Relaxed structures: Cd3ZnSe2Te2

In Cd3ZnSe2Te2, every Zn atom was replaced by Be, Mg or Hg. Each began in the structure of Cd3ZnSe2Te2, and the atoms and the lattice relaxed within its symmetry.

Cd3ZnSe2Te2 (P3m1), relaxed in PBE (GPAW):
{"group": "P3m1", "cell": {"a": 4.437, "c": 14.565}, "sites": [["Cd", "1a", 0, 0, 0.2505], ["Cd", "1c", "2/3", "1/3", 0.0088], ["Cd", "1c", "2/3", "1/3", 0.4936], ["Se", "1a", 0, 0, 0.4346], ["Se", "1c", "2/3", "1/3", 0.1921], ["Te", "1a", 0, 0, 0.932], ["Te", "1c", "2/3", "1/3", 0.69], ["Zn", "1a", 0, 0, 0.7483]]}

Cd3BeSe2Te2 (P3m1), relaxed in PBE (GPAW):
{"group": "P3m1", "cell": {"a": 4.334, "c": 14.424}, "sites": [["Be", "1a", 0, 0, 0.7494], ["Cd", "1a", 0, 0, 0.2519], ["Cd", "1c", "2/3", "1/3", 0.0034], ["Cd", "1c", "2/3", "1/3", 0.5026], ["Se", "1a", 0, 0, 0.4366], ["Se", "1c", "2/3", "1/3", 0.1869], ["Te", "1a", 0, 0, 0.9194], ["Te", "1c", "2/3", "1/3", 0.6999]]}

Cd3MgSe2Te2 (P3m1), relaxed in PBE (GPAW):
{"group": "P3m1", "cell": {"a": 4.502, "c": 14.713}, "sites": [["Cd", "1a", 0, 0, 0.25], ["Cd", "1c", "2/3", "1/3", 0.0135], ["Cd", "1c", "2/3", "1/3", 0.4877], ["Mg", "1a", 0, 0, 0.7487], ["Se", "1a", 0, 0, 0.4325], ["Se", "1c", "2/3", "1/3", 0.1954], ["Te", "1a", 0, 0, 0.9403], ["Te", "1c", "2/3", "1/3", 0.6819]]}

Cd3HgSe2Te2 (P3m1), relaxed in PBE (GPAW):
{"group": "P3m1", "cell": {"a": 4.53, "c": 14.801}, "sites": [["Cd", "1a", 0, 0, 0.2495], ["Cd", "1c", "2/3", "1/3", 0.0152], ["Cd", "1c", "2/3", "1/3", 0.484], ["Hg", "1a", 0, 0, 0.7515], ["Se", "1a", 0, 0, 0.4312], ["Se", "1c", "2/3", "1/3", 0.1963], ["Te", "1a", 0, 0, 0.9444], ["Te", "1c", "2/3", "1/3", 0.678]]}
